Relaxed structures: PdTe2

In PdTe2, one Pd atom in 9 was replaced by Ni, Cu or Pt. All runs used one cell of 27 atoms, in which the atoms and the lattice relaxed.

PdTe2 (P-3m1), relaxed in r2SCAN:
{"group": "P-3m1", "cell": {"a": 4.07, "c": 5.221}, "sites": [["Pd", "1a", 0, 0, 0], ["Te", "2d", "1/3", "2/3", 0.2626]]}

PdTe2 (P-3m1), relaxed in HISS:
{"group": "P-3m1", "cell": {"a": 4.05, "c": 5.162}, "sites": [["Pd", "1a", 0, 0, 0], ["Te", "2d", "1/3", "2/3", 0.2586]]}

Ni substituting for Pd in PdTe2 (P-3m1), 1 in 9, relaxed in r2SCAN:
{"group": "R-3m", "cell": {"a": 12.148, "c": 15.712}, "sites": [["Ni", "3a", 0, 0, 0], ["Pd", "6c", 0, 0, 0.3338], ["Pd", "18f", 0, 0.3313, 0], ["Te", "18h", 0.1065, 0.2129, 0.915], ["Te", "18h", 0.1104, 0.5552, 0.2457], ["Te", "18h", 0.1109, 0.5555, 0.9126]]}

Ni substituting for Pd in PdTe2 (P-3m1), 1 in 9, relaxed in PBEsol:
{"group": "R-3m", "cell": {"a": 12.054, "c": 15.206}, "sites": [["Ni", "3a", 0, 0, 0], ["Pd", "6c", 0, 0, 0.3342], ["Pd", "18f", 0, 0.3314, 0], ["Te", "18h", 0.1066, 0.2131, 0.9127], ["Te", "18h", 0.1101, 0.5551, 0.2436], ["Te", "18h", 0.1109, 0.5555, 0.911]]}

Ni substituting for Pd in PdTe2 (P-3m1), 1 in 9, relaxed in HSE06:
{"group": "R-3m", "cell": {"a": 12.114, "c": 15.439}, "sites": [["Ni", "3a", 0, 0, 0], ["Pd", "6c", 0, 0, 0.3337], ["Pd", "18f", 0, 0.3311, 0], ["Te", "18h", 0.1063, 0.2126, 0.9148], ["Te", "18h", 0.1104, 0.5552, 0.2458], ["Te", "18h", 0.1108, 0.5554, 0.9127]]}

Ni substituting for Pd in PdTe2 (P-3m1), 1 in 9, relaxed in HISS:
{"group": "R-3m", "cell": {"a": 12.085, "c": 15.532}, "sites": [["Ni", "3a", 0, 0, 0], ["Pd", "6c", 0, 0, 0.3337], ["Pd", "18f", 0, 0.3311, 0], ["Te", "18h", 0.1062, 0.2124, 0.9161], ["Te", "18h", 0.1104, 0.5552, 0.2469], ["Te", "18h", 0.111, 0.5555, 0.9138]]}

Cu substituting for Pd in PdTe2 (P-3m1), 1 in 9, relaxed in r2SCAN:
{"group": "R-3m", "cell": {"a": 12.189, "c": 15.647}, "sites": [["Cu", "3a", 0, 0, 0], ["Pd", "6c", 0, 0, 0.3339], ["Pd", "18f", 0, 0.3331, 0], ["Te", "18h", 0.1106, 0.5553, 0.2457], ["Te", "18h", 0.111, 0.2219, 0.9118], ["Te", "18h", 0.111, 0.5555, 0.9126]]}

Cu substituting for Pd in PdTe2 (P-3m1), 1 in 9, relaxed in PBEsol:
{"group": "R-3m", "cell": {"a": 12.086, "c": 15.201}, "sites": [["Cu", "3a", 0, 0, 0], ["Pd", "6c", 0, 0, 0.3343], ["Pd", "18f", 0, 0.333, 0], ["Te", "18h", 0.1104, 0.5552, 0.2437], ["Te", "18h", 0.1107, 0.2214, 0.9102], ["Te", "18h", 0.1111, 0.2221, 0.2443]]}

Cu substituting for Pd in PdTe2 (P-3m1), 1 in 9, relaxed in HSE06:
{"group": "R-3m", "cell": {"a": 12.157, "c": 15.379}, "sites": [["Cu", "3a", 0, 0, 0], ["Pd", "6c", 0, 0, 0.3341], ["Pd", "18f", 0, 0.3335, 0], ["Te", "18h", 0.1094, 0.5547, 0.5781], ["Te", "18h", 0.1107, 0.5553, 0.2456], ["Te", "18h", 0.1111, 0.2222, 0.2462]]}

Cu substituting for Pd in PdTe2 (P-3m1), 1 in 9, relaxed in HISS:
{"group": "R-3m", "cell": {"a": 12.132, "c": 15.449}, "sites": [["Cu", "3a", 0, 0, 0], ["Pd", "6c", 0, 0, 0.3338], ["Pd", "18f", 0, 0.3337, 0], ["Te", "18h", 0.1088, 0.5544, 0.5788], ["Te", "18h", 0.1109, 0.5554, 0.2468], ["Te", "18h", 0.1111, 0.5555, 0.9138]]}

Pt substituting for Pd in PdTe2 (P-3m1), 1 in 9, relaxed in r2SCAN:
{"group": "R-3m", "cell": {"a": 12.206, "c": 15.725}, "sites": [["Pd", "6c", 0, 0, 0.3334], ["Pd", "18f", 0, 0.3325, 0], ["Pt", "3a", 0, 0, 0], ["Te", "18h", 0.11, 0.2201, 0.913], ["Te", "18h", 0.1107, 0.5553, 0.2462], ["Te", "18h", 0.1109, 0.5555, 0.9129]]}

Pt substituting for Pd in PdTe2 (P-3m1), 1 in 9, relaxed in PBEsol:
{"group": "R-3m", "cell": {"a": 12.118, "c": 15.196}, "sites": [["Pd", "6c", 0, 0, 0.3335], ["Pd", "18f", 0, 0.3327, 0], ["Pt", "3a", 0, 0, 0], ["Te", "18h", 0.1105, 0.2209, 0.9108], ["Te", "18h", 0.1108, 0.5554, 0.2439], ["Te", "18h", 0.1109, 0.5555, 0.9108]]}

Pt substituting for Pd in PdTe2 (P-3m1), 1 in 9, relaxed in HSE06:
{"group": "R-3m", "cell": {"a": 12.174, "c": 15.443}, "sites": [["Pd", "6c", 0, 0, 0.3335], ["Pd", "18f", 0, 0.3323, 0], ["Pt", "3a", 0, 0, 0], ["Te", "18h", 0.11, 0.2199, 0.9128], ["Te", "18h", 0.1106, 0.5553, 0.2463], ["Te", "18h", 0.1109, 0.5554, 0.913]]}

Pt substituting for Pd in PdTe2 (P-3m1), 1 in 9, relaxed in HISS:
{"group": "R-3m", "cell": {"a": 12.143, "c": 15.569}, "sites": [["Pd", "6c", 0, 0, 0.3335], ["Pd", "18f", 0, 0.3322, 0], ["Pt", "3a", 0, 0, 0], ["Te", "18h", 0.1098, 0.2197, 0.914], ["Te", "18h", 0.1105, 0.5553, 0.2476], ["Te", "18h", 0.1108, 0.5554, 0.9144]]}
